Relaxed structures: ScInO3

In ScInO3, a fraction x of the Sc atoms was replaced by Ga. Every composition used one cell of 10 atoms with 2 of these sites, and the atoms and the lattice relaxed.

ScInO3 (R3c), relaxed in PBE (VASP):
{"group": "R3c", "cell": {"a": 5.467, "c": 14.639}, "sites": [["In", "6a", 0, 0, 0.1412], ["O", "18b", 0.0427, 0.3593, 0.9182], ["Sc", "6a", 0, 0, 0.3543]]}

ScInO3 (R3c), relaxed in revPBE (GPAW):
{"group": "R3c", "cell": {"a": 5.483, "c": 14.706}, "sites": [["In", "6a", 0, 0, 0.1414], ["O", "18b", 0.0423, 0.359, 0.9182], ["Sc", "6a", 0, 0, 0.3539]]}

ScGaIn2O6 (R3), relaxed in PBE (VASP):
{"group": "R3", "cell": {"a": 5.391, "c": 14.375}, "sites": [["Ga", "3a", 0, 0, 0.8521], ["In", "3a", 0, 0, 0.1409], ["In", "3a", 0, 0, 0.6379], ["O", "9b", 0.0452, 0.345, 0.9173], ["O", "9b", 0.0517, 0.6885, 0.4207], ["Sc", "3a", 0, 0, 0.3553]]}

ScGaIn2O6 (R3), relaxed in revPBE (GPAW):
{"group": "R3", "cell": {"a": 5.414, "c": 14.463}, "sites": [["Ga", "3a", 0, 0, 0.8508], ["In", "3a", 0, 0, 0.1417], ["In", "3a", 0, 0, 0.6381], ["O", "9b", 0.0449, 0.3471, 0.9175], ["O", "9b", 0.0504, 0.6875, 0.4205], ["Sc", "3a", 0, 0, 0.3551]]}

ScGaIn2O6 (R3), relaxed in r2SCAN (GPAW):
{"group": "R3", "cell": {"a": 5.333, "c": 14.196}, "sites": [["Ga", "3a", 0, 0, 0.851], ["In", "3a", 0, 0, 0.1413], ["In", "3a", 0, 0, 0.6378], ["O", "9b", 0.0446, 0.3455, 0.9173], ["O", "9b", 0.0517, 0.6871, 0.4209], ["Sc", "3a", 0, 0, 0.3553]]}

GaInO3 (R3c), relaxed in revPBE (GPAW):
{"group": "R3c", "cell": {"a": 5.358, "c": 14.152}, "sites": [["Ga", "6a", 0, 0, 0.1467], ["In", "6a", 0, 0, 0.3618], ["O", "18b", 0.02, 0.386, 0.4138]]}
